Relaxed structures: Sn4BiTe5

Films of Sn4BiTe5 with (110) faces were cut to different thicknesses. Each has the bulk's composition, and bare surfaces. Indices refer to the conventional cell of the ordered crystal (I4/m). On the cubic axes of the simpler crystal in which Sn and Bi aren't told apart, (110) is of the type {210}. The in-plane lattice was held at the bulk's, and all atoms relaxed.

The (110) surface of Sn4BiTe5 (I4/m), 7.0 Å film, relaxed in r2SCAN:
10
Lattice="6.3756 0 0 -3.1878 7.1475 0 0 0 18.6593" pbc="T T F"
Te 0 5.746 6.593
Sn 3.188 5.755 6.714
Te 3.188 3.02 7.91
Sn 0 3.12 7.975
Te 0 0 9.33
Bi 3.188 0 9.33
Sn 3.188 4.027 10.684
Te 0 4.127 10.749
Sn 0 1.393 11.945
Te 3.188 1.401 12.066

The (110) surface of Sn4BiTe5 (I4/m), 7.0 Å film, relaxed in PBEsol:
10
Lattice="6.3016 0 0 -3.1508 7.0603 0 0 0 18.6593" pbc="T T F"
Te 0 5.666 6.616
Sn 3.151 5.67 6.728
Te 3.151 2.92 7.893
Sn 0 3.061 8.038
Te 0 0 9.33
Bi 3.151 0 9.33
Sn 3.151 3.999 10.622
Te 0 4.141 10.766
Sn 0 1.391 11.931
Te 3.151 1.394 12.043

The (110) surface of Sn4BiTe5 (I4/m), 14.1 Å film, relaxed in r2SCAN:
20
Lattice="6.3756 0 0 -3.1878 7.1475 0 0 0 25.7063" pbc="T T F"
Te 0 5.837 6.543
Sn 3.188 5.847 6.685
Te 3.188 3.068 7.795
Sn 0 3.206 7.873
Bi 3.188 0.084 9.246
Te 3.188 7.125 9.335
Sn 3.188 4.255 10.614
Te 0 4.302 10.672
Te 3.188 1.4 12.14
Sn 0 1.41 12.181
Sn 0 5.738 13.525
Te 3.188 5.747 13.566
Te 0 2.845 15.034
Sn 3.188 2.893 15.092
Te 3.188 0.022 16.371
Bi 3.188 7.064 16.46
Sn 0 3.941 17.833
Te 3.188 4.08 17.911
Sn 3.188 1.301 19.021
Te 0 1.311 19.164

The (110) surface of Sn4BiTe5 (I4/m), 14.1 Å film, relaxed in PBEsol:
20
Lattice="6.3016 0 0 -3.1508 7.0603 0 0 0 25.7063" pbc="T T F"
Te 0 5.721 6.63
Sn 3.151 5.71 6.781
Te 3.151 2.932 7.905
Sn 0 3.052 7.973
Bi 3.151 0.026 9.299
Te 0 0.035 9.37
Te 0 4.193 10.735
Sn 3.151 4.207 10.67
Te 3.151 1.447 12.137
Sn 0 1.384 12.189
Sn 0 5.676 13.517
Te 3.151 5.613 13.569
Te 0 2.867 14.971
Sn 3.151 2.853 15.036
Te 0 7.025 16.336
Bi 3.151 7.035 16.407
Sn 0 4.008 17.734
Te 3.151 4.128 17.801
Sn 3.151 1.351 18.925
Te 0 1.339 19.076

The (110) surface of Sn4BiTe5 (I4/m), 21.1 Å film, relaxed in r2SCAN:
30
Lattice="6.3756 0 0 -3.1878 7.1475 0 0 0 32.7532" pbc="T T F"
Te 0 5.848 6.523
Sn 3.188 5.909 6.633
Te 3.188 3.118 7.747
Sn 0 3.207 7.866
Bi 3.188 0.128 9.159
Te 0 0.011 9.29
Sn 3.188 4.328 10.546
Te 0 4.318 10.648
Te 3.188 1.45 12.118
Sn 0 1.548 12.161
Te 3.188 5.746 13.553
Sn 0 5.836 13.562
Te 0 2.868 14.946
Sn 3.188 2.911 14.91
Bi 0 0 16.377
Te 3.188 0 16.377
Sn 0 4.237 17.843
Te 3.188 4.28 17.807
Sn 3.188 1.312 19.191
Te 0 1.401 19.2
Sn 3.188 5.599 20.592
Te 0 5.697 20.635
Te 3.188 2.83 22.105
Sn 0 2.819 22.207
Te 3.188 7.136 23.464
Bi 0 7.019 23.594
Sn 3.188 3.941 24.887
Te 0 4.029 25.007
Sn 0 1.239 26.12
Te 3.188 1.299 26.23

The (110) surface of Sn4BiTe5 (I4/m), 21.1 Å film, relaxed in PBEsol:
30
Lattice="6.3016 0 0 -3.1508 7.0603 0 0 0 32.7532" pbc="T T F"
Te 0 5.744 6.624
Sn 3.151 5.77 6.776
Te 3.151 2.993 7.89
Sn 0 3.095 7.995
Bi 3.151 0.072 9.271
Te 0 0.045 9.387
Te 0 4.269 10.741
Sn 3.151 4.25 10.661
Te 3.151 1.45 12.149
Sn 0 1.481 12.214
Sn 0 5.723 13.592
Te 3.151 5.673 13.574
Sn 3.151 2.852 14.949
Te 0 2.855 14.967
Bi 0 0 16.377
Te 3.151 0 16.377
Sn 0 4.209 17.805
Te 3.151 4.205 17.787
Sn 3.151 1.338 19.161
Te 0 1.387 19.179
Sn 3.151 5.579 20.539
Te 0 5.611 20.605
Te 3.151 2.791 22.012
Sn 0 2.81 22.092
Te 3.151 7.016 23.367
Bi 0 6.989 23.482
Sn 3.151 3.965 24.758
Te 0 4.067 24.863
Sn 0 1.29 25.977
Te 3.151 1.316 26.129
